Relaxed structures: LaAs2P

In LaAs2P, every La atom was replaced by Y or Lu. Each began in the structure of LaAs2P, and the atoms and the lattice relaxed within its symmetry.

LaAs2P (Pm), relaxed in PBEsol (VASP):
{"group": "Pm", "cell": {"a": 4.165, "b": 3.992, "c": 5.844, "beta": 110.77}, "sites": [["As", "1a", 0.7257, 0, 0.43], ["As", "1b", 0.3623, 0.5, 0.4678], ["La", "1a", 0.9998, 0, 0.0027], ["P", "1b", 0.4442, 0.5, 0.8781]]}

YAs2P (Pm), relaxed in PBEsol (VASP):
{"group": "Pm", "cell": {"a": 3.938, "b": 3.888, "c": 5.643, "beta": 110.05}, "sites": [["As", "1a", 0.7423, 0, 0.4377], ["As", "1b", 0.3382, 0.5, 0.4525], ["P", "1b", 0.4469, 0.5, 0.8827], ["Y", "1a", 0.0046, 0, 0.0057]]}

LuAs2P (Pm), relaxed in PBEsol (VASP):
{"group": "Pm", "cell": {"a": 3.866, "b": 3.851, "c": 5.552, "beta": 109.93}, "sites": [["As", "1a", 0.7486, 0, 0.4409], ["As", "1b", 0.3294, 0.5, 0.446], ["Lu", "1a", 0.0054, 0, 0.0063], ["P", "1b", 0.4486, 0.5, 0.8854]]}

LuAs2P (Pm), held on the lattice of LaAs2P, relaxed in r2SCAN (VASP):
{"group": "Pm", "cell": {"a": 4.236, "b": 4.03, "c": 5.926, "beta": 109.99}, "sites": [["As", "1a", 0.7163, 0, 0.4338], ["As", "1b", 0.3609, 0.5, 0.4715], ["Lu", "1a", 0.9886, 0, 0.9863], ["P", "1b", 0.4662, 0.5, 0.887]]}

LuAs2P (Pm), held on the lattice of LaAs2P, relaxed in PBEsol (VASP):
{"group": "Pm", "cell": {"a": 4.166, "b": 3.988, "c": 5.848, "beta": 110.73}, "sites": [["As", "1a", 0.7216, 0, 0.4306], ["As", "1b", 0.3495, 0.5, 0.4645], ["Lu", "1a", 0.9976, 0, 0.9935], ["P", "1b", 0.4633, 0.5, 0.89]]}
